Relaxed structures: Cs4AsI

The As and I atoms of Cs4AsI were arranged in different patterns on the sites that they share. All patterns used one cell of 24 atoms with 8 of these sites, and the atoms and the lattice relaxed.

Cs4AsI (R-3m), relaxed in r2SCAN (VASP):
{"group": "R-3m", "cell": {"a": 6.387, "c": 30.086}, "sites": [["As", "3a", 0, 0, 0], ["Cs", "6c", 0, 0, 0.1141], ["Cs", "6c", 0, 0, 0.3608], ["I", "3b", 0, 0, 0.5]]}

Cs4AsI (R-3m), relaxed in PBEsol (GPAW):
{"group": "R-3m", "cell": {"a": 6.253, "c": 29.732}, "sites": [["As", "3a", 0, 0, 0], ["Cs", "6c", 0, 0, 0.1139], ["Cs", "6c", 0, 0, 0.3609], ["I", "3b", 0, 0, 0.5]]}

Cs4AsI (P4/mmm), P2/m order with 67% unlike pairs, relaxed in r2SCAN (VASP):
{"group": "P4/mmm", "cell": {"a": 6.176, "c": 9.137}, "sites": [["As", "1a", 0, 0, 0], ["Cs", "4i", 0, 0.5, 0.2233], ["I", "1d", 0.5, 0.5, 0.5]]}

Cs4AsI (P4/mmm), P2/m order with 67% unlike pairs, relaxed in PBEsol (GPAW):
{"group": "P4/mmm", "cell": {"a": 6.062, "c": 8.98}, "sites": [["As", "1a", 0, 0, 0], ["Cs", "4i", 0, 0.5, 0.2239], ["I", "1d", 0.5, 0.5, 0.5]]}

Cs4AsI (Imma), relaxed in PBEsol (GPAW):
{"group": "Imma", "cell": {"a": 12.446, "b": 17.35, "c": 12.339}, "sites": [["As", "4b", 0, 0, 0.5], ["As", "4d", 0.25, 0.25, 0.75], ["Cs", "8h", 0, 0.1118, 0.2686], ["Cs", "8h", 0, 0.1367, 0.7429], ["Cs", "16j", 0.2391, 0.123, 0.5259], ["I", "4a", 0, 0, 0], ["I", "4c", 0.25, 0.25, 0.25]]}

Cs4AsI (R-3m), P2/m order with 50% unlike pairs, relaxed in r2SCAN (VASP):
{"group": "R-3m", "cell": {"a": 6.387, "c": 30.09}, "sites": [["As", "3a", 0, 0, 0], ["Cs", "6c", 0, 0, 0.1141], ["Cs", "6c", 0, 0, 0.3608], ["I", "3b", 0, 0, 0.5]]}

Cs4AsI (started in R-3m), P2/m order with 50% unlike pairs, relaxed in PBEsol (GPAW):
{"group": "C2/m", "cell": {"a": 10.835, "b": 6.254, "c": 10.534, "beta": 110.04}, "sites": [["As", "2a", 0, 0, 0], ["Cs", "4i", 0.1139, 0, 0.3418], ["Cs", "4i", 0.1391, 0.5, 0.9172], ["I", "2d", 0, 0.5, 0.5]]}
